Relaxed structures: TaNbMo2

In TaNbMo2, every Ta atom was replaced by Ti or W. Each began in the structure of TaNbMo2, and the atoms and the lattice relaxed within its symmetry.

TaNbMo2 (P2/m), relaxed in WC (SIESTA):
{"group": "P2/m", "cell": {"a": 2.803, "b": 4.47, "c": 5.328, "beta": 99.45}, "sites": [["Mo", "2m", 0.2466, 0, 0.2495], ["Nb", "1f", 0, 0.5, 0.5], ["Ta", "1e", 0.5, 0.5, 0]]}

WNbMo2 (P2/m), relaxed in WC (SIESTA):
{"group": "P2/m", "cell": {"a": 2.753, "b": 4.481, "c": 5.281, "beta": 99.81}, "sites": [["Mo", "2m", 0.2498, 0, 0.2477], ["Nb", "1f", 0, 0.5, 0.5], ["W", "1e", 0.5, 0.5, 0]]}

WNbMo2 (P2/m), held on the lattice of TaNbMo2, relaxed in PBEsol (VASP):
{"group": "P2/m", "cell": {"a": 2.794, "b": 4.457, "c": 5.314, "beta": 99.44}, "sites": [["Mo", "2m", 0.25, 0, 0.2473], ["Nb", "1f", 0, 0.5, 0.5], ["W", "1e", 0.5, 0.5, 0]]}
